Magnetic moments of SmCr9Ga4C (I4/mcm)

The starting structure is that of LaFe9Ga4C (I4/mcm), with La replaced by Sm, and Fe replaced by Cr.

VASP relaxed the atoms and the lattice in PBE, with PBE PAW potentials (C, Cr_pv, Ga_d, Sm_3), a 520 eV cutoff, Gaussian smearing of 0.1 eV and 4×4×4 k-points along the computed cell's own vectors. The spins are collinear and spin–orbit coupling is left out, so no moment has an orbital part. An atom's moment is the part within a sphere round it, so the atoms' moments needn't add up to the cell's.

Computing times, on virtual CPUs of a shared server
Method | k-points | Work | Runs | Total CPU time
PBE (VASP) | 4×4×4 | 1 cell of 30 atoms, relaxed | 3 | 5 h
A total includes any relaxation, mostly from another method's geometry, and further runs for band edges, spin states, other properties or references, whose cells and meshes can differ.

The 4f electrons of Sm are frozen in the core, as in Sm³⁺, so no computed moment includes theirs. By Hund's rules the free ion has 0.71 μB, from spin and orbit together, and a crystal's field can lower that. The PBE formation energy is against the pure elements, each relaxed by the same method, and has no fitted corrections. In a test on known compounds, such values lay typically 0.05 eV per atom from measured enthalpies, and over 0.18 in one case of ten. It doesn't show whether the crystal is stable against other compounds.

The crystal is tetragonal, I4/mcm (No. 140), with a = 8.557 Å, c = 11.461 Å. These and the sites are of the conventional cell, and the computed one has 30 atoms.

Element | Site | Position | Spin moment in PBE, without the 4f electrons of Sm (μB)
C | 4c | 0, 0, 0 | 0.00
Cr | 16k | 0.2130, 0.0590, 0 | 0.00
Cr | 16l | 0.3955, 0.1045, 0.1675 | 0.00
Cr | 4d | 0, 1/2, 0 | 0.00
Ga | 16l | 0.1869, 0.3131, 0.1263 | 0.00
Sm | 4a | 0, 0, 1/4 | 0.00

Property | Method and value
Net spin moment of the 30-atom cell, without the 4f electrons of Sm | PBE gives 0.00 μB
Formation energy | PBE gives −0.019 eV/atom
Volume | PBE gives 13.99 Å³ per atom

In PBE the state given has no atom with a moment of 0.1 μB or more, and no gap or one of under 0.1 eV. Its spins started with sizes of 3 μB on Cr. The crystal was relaxed from a start with parallel spins. No antiparallel start was tried, and one might keep its moments. The relaxation kept the symmetry of the atoms and their starting spins. Any distortions of under 0.02 Å were then averaged out.